Crystal record: Co2Pb3 (P-4c2)

This crystal was derived from Co2Sn3 (P-4c2; itself made from Ru2Sn3 by substitution) by replacing Sn by Pb.

Method
VASP relaxed the cell in PBEsol, with PBE PAW potentials (Co, Pb_d), a 450 eV cutoff, Gaussian smearing of 0.1 eV. A copy was also relaxed with the machine-learned potential SevenNet-0.

Computing times, on virtual CPUs of a shared Intel Xeon server
Method | k-points | One run
PBEsol (VASP) | 5×5×3 | 2.8 min on 12 CPUs
SevenNet-0 | n/a | under 1 s on 1 CPU
One run is the wall time to compute the 20-atom cell from scratch, at fixed geometry with those k-points, plus any analysis of its bands, orbitals and charges, which differs between methods.

A machine-learned potential finds that this structure, once disturbed, distorts and gains at least 16 meV per atom. The density of states is a broadened average over interpolated bands, and can be 20% or more from the value at the Fermi level itself. Bulk Co2Pb3 was computed with parallel spins. At its relaxed geometry under PBEsol, one antiparallel start ends within 15 meV per magnetic atom, so the true order is left open.

Properties
Formation energy (eV/atom): PBEsol gives 0.352, SevenNet-0 gives 0.408
Spin moment per atom (μB): PBEsol gives 0.29
Volume per atom (Å³): PBEsol gives 19.59, SevenNet-0 gives 20.45
Density of states within 0.4 eV of E_F (states/eV per atom): PBEsol gives 0.76

It has no band gap in PBEsol, and the states at the Fermi level are mainly Co d. Local-orbital PBEsol in the program CP2K has no result, as it didn't converge within the allowed steps.

Stability
At 0 K, SevenNet-0 finds it unstable, with imaginary vibration at the zone centre (down to 60i cm⁻¹). In PBEsol it is unstable against its elements.

Structure
data_Co2Pb3
_symmetry_space_group_name_H-M 'P-4c2'
_symmetry_Int_Tables_number 116
_cell_length_a 6.234
_cell_length_b 6.234
_cell_length_c 10.083
_cell_angle_alpha 90
_cell_angle_beta 90
_cell_angle_gamma 90
loop_
_atom_site_label
_atom_site_fract_x
_atom_site_fract_y
_atom_site_fract_z
Co1 0.5 0 0.1186
Co2 0 0 0
Co3 0.5 0.5 0.25
Pb1 0.2278 0.3307 0.0832
Pb2 0.1896 0.1896 0.75